Relaxed structures: WRhPt

Films of WRhPt with (100) faces were cut to different thicknesses. Each has the bulk's composition, and bare surfaces. The in-plane lattice was held at the bulk's, and all atoms relaxed.

The (100) surface of WRhPt (I4mm), 4.1 Å film, relaxed in r2SCAN (VASP):
9
Lattice="11.6775 0 0 0 2.7707 0 0 0 15.7563" pbc="T T F"
Pt 9.848 1.385 6.399
Rh 1.686 1.385 6.621
W 5.9 1.385 6.673
Pt 3.887 0 7.878
Rh 7.796 0 7.878
W 11.528 0 7.878
Rh 1.686 1.385 9.135
W 5.9 1.385 9.084
Pt 9.848 1.385 9.358

The (100) surface of WRhPt (I4mm), 4.1 Å film, relaxed in PBEsol (GPAW):
9
Lattice="11.6165 0 0 0 2.7563 0 0 0 15.7563" pbc="T T F"
Pt 9.779 1.378 6.443
Rh 1.697 1.378 6.62
W 5.859 1.378 6.673
Pt 3.861 0 7.878
Rh 7.747 0 7.878
W 11.498 0 7.878
Rh 1.697 1.378 9.137
W 5.859 1.378 9.083
Pt 9.779 1.378 9.313

The (100) surface of WRhPt (I4mm), 5.5 Å film, relaxed in r2SCAN (VASP):
12
Lattice="11.6775 0 0 0 2.7707 0 0 0 17.1344" pbc="T T F"
Rh 1.648 1.385 6.61
W 5.93 1.385 6.624
Pt 9.831 1.385 6.638
Pt 3.865 0 7.467
Rh 7.756 0 7.736
W 11.634 0 7.993
W 5.795 1.385 9.141
Rh 1.918 1.385 9.399
Pt 9.704 1.385 9.668
W 0.092 0 10.511
Pt 3.993 0 10.497
Rh 7.487 0 10.524

The (100) surface of WRhPt (I4mm), 5.5 Å film, relaxed in PBEsol (GPAW):
12
Lattice="11.6165 0 0 0 2.7563 0 0 0 17.1344" pbc="T T F"
Rh 1.664 1.378 6.617
W 5.913 1.378 6.639
Pt 9.741 1.378 6.645
Pt 3.866 0 7.504
Rh 7.713 0 7.79
W 11.557 0 7.973
W 5.749 1.378 9.162
Rh 1.905 1.378 9.345
Pt 9.674 1.378 9.63
W 0.104 0 10.495
Pt 3.933 0 10.49
Rh 7.472 0 10.518

The (100) surface of WRhPt (I4mm), 6.9 Å film, relaxed in r2SCAN (VASP):
15
Lattice="11.6775 0 0 0 2.7707 0 0 0 18.5126" pbc="T T F"
Pt 9.731 1.385 6.437
Rh 1.804 1.385 6.63
W 5.88 1.385 6.685
Pt 3.892 0 7.747
W 11.611 0 7.68
Rh 7.73 0 7.756
Rh 1.702 1.385 9.256
W 5.841 1.385 9.256
Pt 9.904 1.385 9.256
Pt 3.892 0 10.766
Rh 7.73 0 10.757
W 11.611 0 10.832
W 5.88 1.385 11.827
Rh 1.804 1.385 11.883
Pt 9.731 1.385 12.075

The (100) surface of WRhPt (I4mm), 6.9 Å film, relaxed in PBEsol (GPAW):
15
Lattice="11.6165 0 0 0 2.7563 0 0 0 18.5126" pbc="T T F"
Pt 9.681 1.378 6.524
Rh 1.796 1.378 6.636
W 5.852 1.378 6.683
Pt 3.873 0 7.742
Rh 7.67 0 7.799
W 11.581 0 7.759
Rh 1.754 1.378 9.256
W 5.777 1.378 9.256
Pt 9.792 1.378 9.256
Rh 7.67 0 10.713
Pt 3.873 0 10.771
W 11.581 0 10.754
W 5.852 1.378 11.83
Rh 1.796 1.378 11.877
Pt 9.681 1.378 11.989
